Relaxed structures from a DFT study of C on Te's site in Sb2Te3 (R-3m)

They can include metastable forms and reference structures, such as a clean host or a free molecule. Learned potentials proposed many of the starting structures, and made any amorphous part.

A periodic cell (CSb20Te29, charge -2), relaxed in r2SCAN+rVV10:
50
Lattice="10.7161 -3.7122 0 -4.2864 2.4748 -10.3073 0 14.8487 0" pbc="T T T"
Te 4.297 2.442 -10.28
Te -0.037 2.465 -10.302
Te -2.179 6.152 -10.276
Te 2.142 6.164 -10.293
Te -4.269 9.909 -10.302
Te 0.015 9.896 -10.278
Te 4.315 9.961 -10.267
Te -2.15 13.643 -10.277
Te 2.139 13.614 -10.299
Sb 2.113 1.24 -8.355
Sb 4.28 4.911 -8.409
Sb -2.07 8.647 -8.398
Sb 2.189 8.63 -8.422
Sb -0.02 12.359 -8.429
Sb -2.206 16.143 -8.355
Sb 6.415 1.252 -8.302
Sb 0.013 4.954 -8.326
Sb 6.449 8.665 -8.34
Sb 4.268 12.408 -8.228
Te 6.431 3.617 -6.689
Te 4.278 7.396 -6.657
Te 2.158 11.183 -6.664
Te -0.169 14.951 -6.689
Te -2.151 3.748 -6.572
Te 2.129 3.717 -6.634
Te 0.023 7.445 -6.647
Te -2.148 11.116 -6.63
Te 6.392 11.156 -6.578
Te 4.186 0.064 -6.548
Te 6.456 -1.257 -3.688
Te 4.266 2.472 -3.67
Te 8.598 2.498 -3.656
Te 2.163 6.159 -3.681
Te 6.467 6.181 -3.668
Te 0.043 9.914 -3.658
Te 4.312 9.878 -3.704
Te 8.592 9.867 -3.682
Te 2.139 13.587 -3.722
Te -0.014 2.47 -3.65
Sb 6.355 1.203 -2.13
Sb 4.333 12.449 -2.096
Sb -0.015 4.894 -1.994
Sb 4.284 4.863 -2.038
Sb 8.661 5.007 -1.985
Sb 2.097 8.716 -2.035
Sb 6.466 8.693 -2.026
Sb 1.732 0.972 -1.658
Sb 0.036 12.825 -1.68
Sb 9.047 -2.788 -1.604
C 0.057 14.794 -0.721

A periodic cell (CSb20Te29), relaxed in r2SCAN+rVV10:
50
Lattice="10.7161 -3.7122 0 -4.2864 2.4748 -10.3073 0 14.8487 0" pbc="T T T"
Te 2.157 6.118 -10.252
Te 6.434 6.121 -10.281
Te 0.032 9.832 -10.271
Te -2.168 13.527 -10.257
Te 2.129 13.538 -10.299
Te 0.024 2.404 -10.242
Te 4.323 2.401 -10.215
Te -2.142 6.135 -10.248
Te 4.35 9.865 -10.249
Sb 2.233 8.676 -8.458
Sb -0.102 12.337 -8.503
Sb 2.132 1.207 -8.313
Sb 0.044 4.957 -8.261
Sb 4.244 4.966 -8.325
Sb -2.045 8.613 -8.259
Sb 6.421 8.608 -8.339
Sb 6.414 1.171 -8.227
Sb 4.317 12.355 -8.165
Sb -2.201 16.13 -8.213
Te 6.46 3.536 -6.654
Te 2.235 11.126 -6.673
Te -0.16 14.867 -6.701
Te 2.113 3.655 -6.59
Te 4.286 7.333 -6.622
Te 0.055 7.415 -6.605
Te -2.13 11.027 -6.632
Te 4.225 0.015 -6.479
Te -2.082 3.67 -6.473
Te 6.397 11.065 -6.524
Te 6.223 -1.217 -3.785
Te 8.488 9.881 -3.775
Te 2.195 13.605 -3.773
Te 4.378 2.496 -3.693
Te 2.143 6.074 -3.656
Te 6.484 6.126 -3.67
Te 4.312 9.809 -3.666
Te -0.014 2.168 -3.565
Te 8.655 2.427 -3.626
Te 0.042 9.999 -3.538
Sb 6.389 1.218 -2.08
Sb 4.319 4.902 -2.034
Sb 6.442 8.627 -2.003
Sb 2.072 8.716 -1.991
Sb 4.256 12.388 -2.03
Sb -0.033 13.454 -2
Sb -0.001 4.927 -1.946
Sb 8.675 4.997 -1.943
Sb 8.498 -2.397 -1.785
C -0.029 0.798 -1.689
Sb 2.141 1.25 -1.64

A periodic cell (CSb20Te29, charge -2), relaxed in r2SCAN+rVV10:
50
Lattice="10.7161 -3.7122 0 -4.2864 2.4748 -10.3073 0 14.8487 0" pbc="T T T"
Te 2.156 6.13 -10.295
Te -2.136 6.168 -10.304
Te 2.14 13.555 -10.266
Te -0.032 2.517 -10.241
Te 4.326 2.498 -10.228
Sb 2.158 8.597 -8.385
Sb 6.5 8.69 -8.419
Sb 4.284 12.351 -8.36
Sb -2.199 16.115 -8.427
Sb 2.117 1.234 -8.281
Sb 6.42 1.223 -8.317
Sb -0.025 4.946 -8.295
Sb 4.294 4.976 -8.318
Sb -2.126 8.656 -8.337
Sb 0.007 12.379 -8.348
Te 2.129 11.134 -6.659
Te 6.427 11.126 -6.666
Te 4.313 -0.042 -6.584
Te -2.2 3.669 -6.571
Te 2.122 3.739 -6.595
Te 6.421 3.721 -6.607
Te -0.01 7.469 -6.601
Te 4.276 7.469 -6.618
Te -2.174 11.13 -6.638
Te -0.037 14.861 -6.629
Te 4.304 2.355 -3.717
Te 8.607 2.352 -3.722
Te -0.057 2.472 -3.706
Te 6.462 6.127 -3.689
Te 2.194 6.152 -3.668
Te 0.032 9.904 -3.688
Te 4.38 9.915 -3.734
Te 8.548 9.913 -3.691
Te 2.191 13.642 -3.715
C 6.413 -1.18 -2.858
Sb 6.408 0.847 -2.153
Sb 4.674 12.635 -2.159
Sb 8.153 -2.174 -2.128
Sb 2.073 1.238 -2.027
Sb 0.01 4.936 -2.004
Sb 4.315 4.876 -1.98
Sb 8.581 4.89 -2.01
Sb 2.2 8.717 -2.005
Sb 6.45 8.67 -2.032
Sb 0.006 12.436 -2.003
Te 8.592 7.398 -0.055
Te 10.686 -3.69 -0.019
Te 0.03 7.414 -0.034
Te 4.288 7.394 -0.024
Te 2.188 11.164 -0.041

A periodic cell (CSb20Te29), relaxed in r2SCAN+rVV10:
50
Lattice="10.7161 -3.7122 0 -4.2864 2.4748 -10.3073 0 14.8487 0" pbc="T T T"
Te -4.266 17.272 -10.287
Te -0.038 2.544 -10.237
Te 2.079 6.26 -10.237
Te 2.128 13.561 -10.235
Sb 6.504 8.646 -8.533
Sb -2.186 8.636 -8.407
Sb 2.168 8.669 -8.443
Sb -2.2 16.028 -8.425
Sb 6.416 1.209 -8.288
Sb 4.26 4.989 -8.308
Sb -0.03 12.328 -8.308
Sb 4.339 12.312 -8.272
Sb 2.037 1.168 -8.155
Sb -0.045 5.081 -8.194
Te 4.245 7.359 -6.699
Te -2.23 11.098 -6.687
Te 6.405 11.057 -6.671
Te 4.266 -0.064 -6.56
Te -2.316 3.709 -6.587
Te 2.04 3.734 -6.586
Te 6.375 3.727 -6.622
Te -0.063 7.529 -6.601
Te 2.107 11.152 -6.613
Te -0.123 14.81 -6.542
Te 4.261 2.372 -3.824
Te 8.608 2.442 -3.79
Te -0.035 2.477 -3.834
Te 8.499 9.796 -3.835
Te 2.116 6.142 -3.698
Te 6.39 6.125 -3.703
Te -0.004 9.889 -3.726
Te 4.291 9.877 -3.719
Te 2.149 13.566 -3.727
Sb 8.669 -2.469 -2.167
Sb 2.136 1.143 -2.163
Sb 6.513 1.341 -2.114
Sb 2.218 8.708 -2.071
Sb 6.359 8.654 -2.142
Sb 0.056 12.423 -2.091
C 7.064 -0.861 -2.022
Sb -0.008 4.945 -2.042
Sb 4.239 4.914 -1.964
Sb 8.577 5.004 -2.009
Sb 5.16 12.892 -1.737
Te 8.329 -0.205 -0.205
Te 2.158 11.137 -0.058
Te 2.081 3.663 -0.025
Te 10.668 3.657 -0.042
Te 4.241 7.402 -0.041
Te 8.542 7.414 -0.043

A periodic cell (CSb20Te29, charge -1, atomic moments summing to 0.5 μB), relaxed in r2SCAN+rVV10:
50
Lattice="10.7161 -3.7122 0 -4.2864 2.4748 -10.3073 0 14.8487 0" pbc="T T T"
Te 4.278 9.906 -10.277
Te 4.328 2.418 -10.196
Te 0.001 2.541 -10.175
Te 2.159 13.638 -10.226
Sb 2.146 8.533 -8.455
Sb 0.094 12.368 -8.35
Sb -2.206 16.149 -8.406
Sb 2.052 1.223 -8.284
Sb 6.27 1.215 -8.268
Sb 4.248 4.909 -8.35
Sb -2.171 8.641 -8.308
Sb 6.432 8.647 -8.261
Sb 4.268 12.342 -8.313
Sb -0.175 4.874 -7.896
Te 2.13 11.085 -6.668
Te 4.198 -0.012 -6.558
Te 6.36 3.744 -6.623
Te -0.04 7.441 -6.579
Te 4.238 7.427 -6.635
Te -2.154 11.098 -6.628
Te 6.418 11.106 -6.647
Te -0.041 14.832 -6.631
Te 2.069 3.77 -6.502
Te 8.144 -0.165 -6.012
C 7.391 -0.744 -4.026
Te 4.377 2.37 -3.783
Te 8.537 9.87 -3.779
Te 0.211 2.432 -3.739
Te 8.692 2.582 -3.73
Te 2.178 6.176 -3.637
Te 6.424 6.225 -3.64
Te -0.015 9.921 -3.622
Te 4.295 10.017 -3.592
Te 2.19 13.573 -3.645
Sb 8.351 -2.113 -2.71
Sb 6.687 0.777 -2.693
Sb 2.096 8.684 -1.989
Sb -0.09 12.461 -2.003
Sb 2.223 1.194 -1.945
Sb 0.1 4.919 -1.878
Sb 4.333 4.882 -1.933
Sb 8.465 4.928 -1.905
Sb 6.398 8.722 -1.927
Sb 4.254 12.424 -1.861
Te 10.653 -3.659 -0.026
Te 6.374 3.591 -0.003
Te 2.169 3.695 -0.012
Te 10.712 3.688 -0.004
Te 4.282 7.385 -0.029
Te 2.156 11.237 -0.018

A periodic cell (CSb38Te56, charge -2), relaxed in r2SCAN+rVV10:
95
Lattice="-4.2864 9.8991 -10.3073 -15.0026 3.7122 0 -4.2864 12.3739 10.3073" pbc="T T T"
Sb -17.118 12.37 -8.302
Sb -12.865 12.356 -8.314
Sb -8.567 12.361 -8.291
Te -4.277 7.452 -6.603
Te -15.006 11.121 -6.623
Te -10.725 11.128 -6.604
Te -6.395 11.105 -6.601
Te -17.17 14.817 -6.618
Te -12.884 14.832 -6.617
Te -8.589 14.826 -6.597
Te -10.683 6.209 -3.674
Te -6.359 6.218 -3.7
Te -17.211 9.941 -3.7
Te -12.879 9.918 -3.66
Te -8.526 9.932 -3.694
Te -6.435 13.515 -3.704
Te -15.074 13.642 -3.697
Te -10.753 13.603 -3.659
Te -17.143 17.224 -3.701
Te -12.851 17.307 -3.664
Te -8.559 17.281 -3.658
C -4.292 9.91 -2.889
Sb -6.026 8.906 -2.139
Sb -17.563 12.617 -2.14
Sb -19.3 15.634 -2.145
Sb -12.841 4.969 -1.963
Sb -8.506 5.009 -1.982
Sb -4.277 4.956 -2.006
Sb -15.054 8.723 -1.98
Sb -10.659 8.689 -1.97
Sb -12.951 12.385 -1.972
Sb -8.585 12.361 -2.007
Sb -6.404 16.001 -1.965
Sb -15.018 16.063 -2.005
Sb -10.717 16.071 -1.953
Sb -17.172 19.703 -1.977
Sb -12.857 19.785 -1.957
Sb -8.555 19.774 -1.963
Te -10.693 3.7 -0.023
Te -6.421 3.695 0.017
Te -2.147 3.703 0.014
Te -12.868 7.441 -0.021
Te -8.556 7.439 0.025
Te -10.745 11.142 0.01
Te -15.058 11.155 0.038
Te -12.867 14.839 0.036
Te -8.577 14.838 0.037
Te -19.288 18.488 0.036
Te -15.001 18.544 0.037
Te -10.708 18.545 0.02
Te -21.429 22.228 -0.007
Te -17.143 22.229 -0.001
Te -12.859 22.258 0.012
Te -4.295 7.38 0.077
Te -6.474 11.145 0.077
Te -17.116 14.861 0.093
Sb -12.922 9.92 1.948
Sb -19.295 20.951 1.941
Sb -14.981 6.172 2.008
Sb -10.678 6.227 1.95
Sb -6.444 6.172 1.99
Sb -17.158 9.888 1.985
Sb -8.609 9.884 1.996
Sb -4.308 9.882 2.012
Sb -15.025 13.591 1.991
Sb -10.736 13.597 2.02
Sb -6.437 13.591 1.996
Sb -17.161 17.304 2.001
Sb -12.873 17.302 2.012
Sb -8.567 17.307 2.019
Sb -15.013 21.011 2.001
Sb -10.702 21.024 1.995
Te -15 8.631 3.712
Te -10.742 8.638 3.689
Te -6.455 8.643 3.713
Te -12.862 12.342 3.721
Te -17.15 12.35 3.72
Te -8.59 12.359 3.717
Te -19.3 16.08 3.726
Te -14.999 16.08 3.723
Te -10.719 16.074 3.721
Te -6.425 16.086 3.718
Te -17.154 19.81 3.716
Te -12.848 19.795 3.709
Te -14.996 11.08 6.642
Te -6.424 11.121 6.644
Te -17.132 14.836 6.643
Te -12.847 14.846 6.644
Te -8.568 14.832 6.636
Te -19.287 18.581 6.647
Te -10.723 11.096 6.651
Sb -14.985 13.603 8.346
Sb -10.714 13.591 8.339
Sb -6.415 13.608 8.349
Te -19.274 16.076 10.3

A periodic cell (CSb20Te29, charge -2), relaxed in HSE06:
50
Lattice="10.7161 -3.7122 0 -4.2864 2.4748 -10.3073 0 14.8487 0" pbc="T T T"
Te 2.153 6.138 -10.287
Te -2.133 6.169 -10.3
Te 2.148 13.55 -10.265
Te -0.038 2.511 -10.23
Te 4.332 2.495 -10.226
Sb 2.161 8.581 -8.392
Sb 6.506 8.679 -8.431
Sb 0.019 12.383 -8.357
Sb 4.285 12.355 -8.358
Sb -2.195 16.116 -8.429
Sb 2.103 1.233 -8.293
Sb 6.424 1.218 -8.323
Sb -0.004 4.944 -8.313
Sb 4.295 4.979 -8.33
Sb -2.123 8.655 -8.346
Te 6.418 3.715 -6.651
Te 4.275 7.462 -6.66
Te -2.168 11.134 -6.687
Te 2.131 11.129 -6.704
Te 6.423 11.104 -6.731
Te -0.037 14.854 -6.667
Te 4.292 -0.022 -6.644
Te -2.168 3.687 -6.636
Te 2.134 3.729 -6.632
Te -0.011 7.464 -6.646
Te 4.297 2.357 -3.684
Te 8.603 2.357 -3.688
Te -0.055 2.487 -3.659
Te 4.387 9.907 -3.694
Te 8.541 9.908 -3.657
Te 2.194 13.66 -3.681
Te 6.453 6.122 -3.646
Te 2.195 6.153 -3.625
Te 0.028 9.893 -3.64
C 6.404 -1.176 -2.832
Sb 8.138 -2.163 -2.106
Sb 6.397 0.839 -2.134
Sb 4.676 12.644 -2.135
Sb 2.073 1.243 -2.017
Sb 4.309 4.877 -1.965
Sb 8.574 4.89 -1.992
Sb 0.005 4.953 -1.995
Sb 2.197 8.722 -1.993
Sb 6.451 8.675 -2.029
Sb 0.003 12.44 -2.003
Te 10.705 -3.704 -0.009
Te 0.029 7.418 -0.028
Te 4.288 7.395 -0.021
Te 8.592 7.4 -0.048
Te 2.173 11.158 -0.029

A periodic cell (CSb20Te29, charge -1, net moment 1 μB), relaxed in HSE06:
50
Lattice="10.7161 -3.7122 0 -4.2864 2.4748 -10.3073 0 14.8487 0" pbc="T T T"
Te 2.151 6.144 -10.286
Te -2.135 6.171 -10.302
Te 2.142 13.548 -10.262
Te -0.047 2.513 -10.232
Te 4.332 2.504 -10.224
Sb 2.156 8.592 -8.378
Sb 6.502 8.688 -8.434
Sb 4.285 12.348 -8.352
Sb -2.204 16.106 -8.415
Sb 2.116 1.23 -8.281
Sb 6.413 1.219 -8.322
Sb -0.021 4.941 -8.301
Sb 4.288 4.979 -8.313
Sb -2.125 8.651 -8.333
Sb 0.007 12.373 -8.343
Te -2.173 11.131 -6.667
Te 2.136 11.139 -6.683
Te 6.425 11.094 -6.696
Te -0.027 14.852 -6.655
Te 4.304 -0.029 -6.621
Te -2.178 3.683 -6.606
Te 2.128 3.748 -6.617
Te 6.418 3.719 -6.632
Te -0.011 7.469 -6.628
Te 4.281 7.469 -6.64
Te 4.288 2.355 -3.698
Te 8.605 2.361 -3.701
Te -0.058 2.486 -3.683
Te 6.459 6.116 -3.674
Te 2.194 6.161 -3.656
Te 0.031 9.89 -3.67
Te 4.382 9.909 -3.714
Te 8.54 9.91 -3.675
Te 2.191 13.662 -3.692
C 6.413 -1.176 -2.834
Sb 8.149 -2.166 -2.105
Sb 6.402 0.842 -2.142
Sb 4.684 12.644 -2.147
Sb 2.071 1.245 -2.026
Sb 0.016 4.946 -2.017
Sb 4.318 4.878 -1.981
Sb 8.587 4.892 -2.003
Sb 2.207 8.718 -2.004
Sb 6.457 8.668 -2.045
Sb 0.009 12.442 -2.015
Te 10.703 -3.701 -0.011
Te 0.028 7.407 -0.036
Te 4.287 7.39 -0.021
Te 8.59 7.404 -0.049
Te 2.166 11.153 -0.026

A periodic cell (CSb20Te29), relaxed in HSE06:
50
Lattice="10.7161 -3.7122 0 -4.2864 2.4748 -10.3073 0 14.8487 0" pbc="T T T"
Te -4.268 17.265 -10.281
Te -0.048 2.523 -10.248
Te 2.069 6.263 -10.234
Te 2.13 13.574 -10.248
Sb 6.528 8.641 -8.547
Sb 2.186 8.656 -8.469
Sb -2.179 8.63 -8.417
Sb -2.211 16.022 -8.444
Sb 6.438 1.194 -8.282
Sb 4.273 5.005 -8.31
Sb -0.021 12.327 -8.296
Sb 4.348 12.319 -8.257
Sb -0.013 5.094 -8.204
Sb 2.015 1.162 -8.14
Te 6.366 3.716 -6.656
Te 4.23 7.337 -6.72
Te -2.212 11.103 -6.712
Te 6.404 11.051 -6.708
Te 4.239 -0.05 -6.592
Te -2.294 3.723 -6.638
Te 2.035 3.718 -6.6
Te -0.071 7.503 -6.633
Te 2.103 11.159 -6.641
Te -0.135 14.805 -6.553
Te 4.251 2.366 -3.798
Te -0.019 2.503 -3.805
Te 8.615 2.453 -3.764
Te 8.492 9.81 -3.834
Te 2.11 6.141 -3.652
Te 6.402 6.115 -3.665
Te 4.273 9.807 -3.722
Te -0.002 9.886 -3.687
Te 2.087 13.591 -3.724
Sb 8.687 -2.438 -2.16
Sb 2.134 1.138 -2.158
Sb 6.357 8.655 -2.169
Sb 6.534 1.345 -2.119
Sb 2.219 8.693 -2.069
Sb 0.033 12.441 -2.093
C 7.082 -0.84 -2.026
Sb -0.001 4.956 -2.018
Sb 8.586 5.023 -1.993
Sb 4.242 4.917 -1.942
Sb 5.2 12.917 -1.697
Te 8.31 -0.208 -0.22
Te 2.079 3.675 -0.021
Te 10.664 3.659 -0.023
Te 4.24 7.391 -0.037
Te 8.535 7.399 -0.025
Te 2.129 11.128 -0.041

A periodic cell (CSb20Te29, charge -1, net moment 1 μB), relaxed in HSE06:
50
Lattice="10.7161 -3.7122 0 -4.2864 2.4748 -10.3073 0 14.8487 0" pbc="T T T"
Te 4.279 9.912 -10.284
Te 4.353 2.406 -10.165
Te -0.01 2.526 -10.163
Te 2.163 13.638 -10.212
Sb 2.15 8.519 -8.495
Sb 4.266 4.869 -8.367
Sb -2.202 16.177 -8.419
Sb 2.045 1.2 -8.3
Sb -2.172 8.658 -8.306
Sb 4.27 12.324 -8.323
Sb 0.156 12.388 -8.349
Sb 6.255 1.204 -8.244
Sb 6.408 8.612 -8.207
Sb -0.156 4.868 -7.887
Te 4.242 7.416 -6.673
Te 2.148 11.1 -6.698
Te 6.419 11.076 -6.695
Te -0.018 14.826 -6.659
Te 4.198 -0.012 -6.59
Te 6.347 3.744 -6.645
Te -0.026 7.444 -6.621
Te -2.151 11.09 -6.648
Te 2.086 3.78 -6.541
Te 8.152 -0.169 -5.991
C 7.404 -0.733 -4.026
Te 4.376 2.362 -3.753
Te 8.533 9.893 -3.752
Te 0.24 2.446 -3.727
Te 8.674 2.62 -3.729
Te 2.159 6.176 -3.604
Te 6.42 6.244 -3.604
Te -0.031 9.926 -3.588
Te 4.27 9.99 -3.563
Te 2.165 13.573 -3.617
Sb 8.384 -2.067 -2.72
Sb 6.721 0.789 -2.719
Sb 2.062 8.664 -2.006
Sb -0.12 12.481 -2.002
Sb 2.225 1.198 -1.948
Sb 4.325 4.894 -1.905
Sb 8.443 4.923 -1.909
Sb 6.381 8.706 -1.929
Sb 0.126 4.929 -1.84
Sb 4.144 12.379 -1.814
Te 2.166 3.708 -0.053
Te 10.69 -3.666 0
Te 6.366 3.623 -0.001
Te 0.001 7.397 -0.023
Te 4.287 7.378 -0.034
Te 2.158 11.252 -0.03

A periodic cell (CSb20Te29, charge -2), relaxed in DD-RSH-CAM:
50
Lattice="10.7161 -3.7122 0 -4.2864 2.4748 -10.3073 0 14.8487 0" pbc="T T T"
Te 2.154 6.131 -10.29
Te -2.134 6.169 -10.302
Te 2.149 13.552 -10.265
Te -0.036 2.511 -10.231
Te 4.33 2.496 -10.224
Sb 2.158 8.584 -8.384
Sb 6.502 8.678 -8.423
Sb 4.284 12.357 -8.352
Sb -2.193 16.117 -8.421
Sb 2.105 1.234 -8.285
Sb 6.425 1.22 -8.314
Sb -0.006 4.944 -8.301
Sb 4.294 4.979 -8.32
Sb -2.126 8.655 -8.338
Sb 0.017 12.385 -8.348
Te -2.169 11.136 -6.655
Te 2.129 11.126 -6.672
Te 6.423 11.107 -6.704
Te 4.293 -0.023 -6.609
Te -2.173 3.684 -6.599
Te 2.131 3.732 -6.594
Te 6.414 3.717 -6.617
Te -0.015 7.464 -6.611
Te 4.274 7.468 -6.625
Te -0.041 14.859 -6.632
Te 4.304 2.356 -3.718
Te 8.602 2.354 -3.723
Te -0.059 2.481 -3.691
Te 6.455 6.122 -3.676
Te 2.198 6.153 -3.656
Te 0.03 9.894 -3.672
Te 4.386 9.908 -3.729
Te 8.545 9.912 -3.687
Te 2.198 13.652 -3.713
C 6.406 -1.177 -2.855
Sb 8.141 -2.167 -2.119
Sb 6.4 0.842 -2.144
Sb 4.676 12.639 -2.148
Sb 2.077 1.241 -2.026
Sb 4.31 4.875 -1.975
Sb 8.575 4.888 -2.002
Sb 0.005 4.95 -2.003
Sb 2.197 8.72 -2.002
Sb 6.45 8.673 -2.035
Sb 0.004 12.438 -2.01
Te 8.592 7.4 -0.05
Te 10.698 -3.698 -0.012
Te 0.03 7.418 -0.03
Te 4.29 7.396 -0.021
Te 2.182 11.163 -0.034

A periodic cell (CSb20Te29, charge -1, net moment 1 μB), relaxed in DD-RSH-CAM:
50
Lattice="10.7161 -3.7122 0 -4.2864 2.4748 -10.3073 0 14.8487 0" pbc="T T T"
Te 2.152 6.137 -10.288
Te -2.136 6.171 -10.303
Te 2.143 13.549 -10.263
Te -0.046 2.512 -10.233
Te 4.329 2.504 -10.221
Sb 2.154 8.594 -8.371
Sb 6.499 8.685 -8.427
Sb -2.202 16.107 -8.407
Sb 2.117 1.232 -8.274
Sb 6.414 1.221 -8.314
Sb -0.022 4.941 -8.29
Sb 4.288 4.98 -8.303
Sb -2.128 8.652 -8.324
Sb 0.005 12.376 -8.335
Sb 4.283 12.35 -8.345
Te 2.133 11.136 -6.654
Te 6.425 11.095 -6.674
Te 4.303 -0.029 -6.589
Te -2.183 3.681 -6.571
Te 6.415 3.719 -6.601
Te 2.127 3.75 -6.581
Te -0.013 7.469 -6.596
Te 4.281 7.476 -6.607
Te -2.175 11.135 -6.635
Te -0.031 14.857 -6.621
Te 4.294 2.352 -3.732
Te 8.602 2.356 -3.733
Te -0.06 2.479 -3.714
Te 6.461 6.116 -3.703
Te 2.197 6.161 -3.684
Te 0.032 9.892 -3.7
Te 4.382 9.911 -3.746
Te 8.544 9.915 -3.704
Te 2.195 13.654 -3.723
C 6.416 -1.177 -2.857
Sb 6.405 0.844 -2.152
Sb 4.684 12.64 -2.159
Sb 8.153 -2.17 -2.117
Sb 6.456 8.666 -2.051
Sb 2.075 1.243 -2.033
Sb 0.015 4.944 -2.023
Sb 4.32 4.876 -1.989
Sb 8.588 4.889 -2.012
Sb 2.206 8.716 -2.013
Sb 0.01 12.44 -2.022
Te 8.59 7.405 -0.051
Te 10.695 -3.696 -0.015
Te 0.029 7.407 -0.038
Te 4.289 7.392 -0.021
Te 2.175 11.158 -0.03

A periodic cell (CSb20Te29), relaxed in DD-RSH-CAM:
50
Lattice="10.7161 -3.7122 0 -4.2864 2.4748 -10.3073 0 14.8487 0" pbc="T T T"
Te -4.269 17.273 -10.285
Te -0.047 2.54 -10.228
Te 2.069 6.253 -10.239
Te 2.14 13.559 -10.235
Sb 6.511 8.633 -8.532
Sb -2.19 8.638 -8.404
Sb 2.169 8.653 -8.446
Sb -2.201 16.035 -8.424
Sb 6.42 1.194 -8.276
Sb 4.26 4.996 -8.307
Sb -0.025 12.333 -8.301
Sb 4.353 12.322 -8.259
Sb 2.019 1.165 -8.156
Sb -0.02 5.08 -8.196
Te 4.245 7.361 -6.703
Te 6.415 11.035 -6.701
Te -2.224 11.108 -6.688
Te 4.23 -0.047 -6.573
Te -2.28 3.729 -6.612
Te 2.04 3.72 -6.569
Te 6.366 3.716 -6.623
Te -0.075 7.509 -6.606
Te 2.106 11.156 -6.622
Te -0.131 14.806 -6.523
Te 8.504 9.804 -3.865
Te 4.255 2.366 -3.834
Te 8.608 2.445 -3.803
Te -0.017 2.491 -3.846
Te 2.117 6.136 -3.681
Te 6.397 6.12 -3.695
Te -0.005 9.886 -3.713
Te 4.287 9.859 -3.727
Te 2.136 13.578 -3.748
Sb 8.676 -2.457 -2.17
Sb 2.135 1.139 -2.156
Sb 6.362 8.659 -2.156
Sb 6.514 1.344 -2.116
Sb 2.216 8.705 -2.073
Sb 0.05 12.432 -2.093
C 7.07 -0.85 -2.03
Sb 4.242 4.913 -1.963
Sb -0.017 4.952 -2.03
Sb 8.574 5.002 -2.005
Sb 5.175 12.906 -1.708
Te 8.317 -0.208 -0.207
Te 2.081 3.666 -0.018
Te 10.668 3.668 -0.034
Te 4.24 7.397 -0.041
Te 8.54 7.411 -0.032
Te 2.142 11.131 -0.038

A periodic cell (CSb20Te29, charge -1, net moment 1 μB), relaxed in DD-RSH-CAM:
50
Lattice="10.7161 -3.7122 0 -4.2864 2.4748 -10.3073 0 14.8487 0" pbc="T T T"
Te 2.082 6.079 -10.298
Te 4.278 9.906 -10.28
Te 4.335 2.42 -10.179
Te -0.011 2.526 -10.167
Te 2.162 13.637 -10.232
Sb 2.148 8.535 -8.452
Sb 4.264 4.902 -8.353
Sb 0.115 12.378 -8.351
Sb -2.196 16.151 -8.403
Sb 2.043 1.216 -8.292
Sb 6.272 1.213 -8.266
Sb -2.18 8.642 -8.305
Sb 6.436 8.635 -8.263
Sb 4.264 12.343 -8.31
Sb -0.174 4.863 -7.898
Te 4.244 7.423 -6.665
Te 2.13 11.084 -6.678
Te 6.425 11.092 -6.69
Te 4.185 0.006 -6.579
Te 6.352 3.727 -6.617
Te -0.046 7.428 -6.58
Te -2.146 11.108 -6.632
Te -0.051 14.834 -6.636
Te 2.077 3.769 -6.504
Te 8.143 -0.153 -6.008
C 7.39 -0.745 -4.018
Te 4.362 2.365 -3.796
Te 8.537 9.868 -3.793
Te 0.221 2.455 -3.732
Te 8.703 2.585 -3.734
Te 2.163 6.167 -3.625
Te 6.428 6.231 -3.621
Te -0.019 9.923 -3.608
Te 4.296 10.01 -3.572
Te 2.2 13.576 -3.633
Sb 8.357 -2.103 -2.7
Sb 6.696 0.782 -2.7
Sb 2.088 8.68 -1.996
Sb -0.088 12.471 -2.005
Sb 2.219 1.191 -1.943
Sb 0.092 4.929 -1.864
Sb 4.328 4.884 -1.933
Sb 8.46 4.922 -1.909
Sb 6.399 8.723 -1.931
Sb 4.229 12.409 -1.847
Te 10.676 -3.674 -0.006
Te 2.163 3.697 -0.028
Te -0.004 7.408 -0.012
Te 4.284 7.384 -0.029
Te 2.154 11.246 -0.013
